Trigonal LiV3Se6 from first principles

This crystal was modelled from LiTi3Se6 (P3m1; itself made from LiTi3S6 by substitution) by replacing Ti by V.

How was it computed?
VASP relaxed the cell in PBE+D3(BJ), with PBE PAW potentials (Li_sv, V_sv, Se), a 520 eV cutoff, Gaussian smearing of 0.1 eV.

Computing times, on virtual CPUs of a shared server
Method | k-points | Work | Runs | Total CPU time
PBE+D3(BJ) (VASP) | 11×11×2 | 5 cells of 10 atoms, relaxed | 32 | 2.5 h
This crystal was computed as one of a series. A total includes any relaxation, mostly from another method's geometry, and further runs for band edges, spin states, other properties or references, whose cells and meshes can differ.

A machine-learned potential finds that this structure, once disturbed, distorts and gains at least 9 meV per atom. The density of states is a broadened average over interpolated bands, and can be 20% or more from the value at the Fermi level itself. Bulk LiV3Se6 was computed with parallel spins. At its relaxed geometry under PBE+D3(BJ), one antiparallel start ends within 15 meV per magnetic atom, so the true order is left open.

What does the calculation predict?
Formation energy (eV/atom): PBE+D3(BJ) gives −0.771
Spin moment per atom (μB): PBE+D3(BJ) gives 0.07
Volume per atom (Å³): PBE+D3(BJ) gives 17.75
Density of states at E_F (states/eV per atom): PBE+D3(BJ) gives 0.57

It has no band gap in PBE+D3(BJ), and the states at the Fermi level are mainly V d.

Where are the atoms?
The crystal is trigonal (P-3m1). Its primitive cell in POSCAR format:
LiV3Se6
1.0
-3.3421 0 0
1.671 -2.8943 0
0 0 18.3466
Li V Se
1 3 6
Direct
0.6667 0.3333 0.5
0.6667 0.3333 0.6788
0.6667 0.3333 0.3212
0.6667 0.3333 0
0 0 0.2368
0.3333 0.6667 0.7632
0.3333 0.6667 0.0849
0 0 0.9151
0.3333 0.6667 0.4068
0 0 0.5932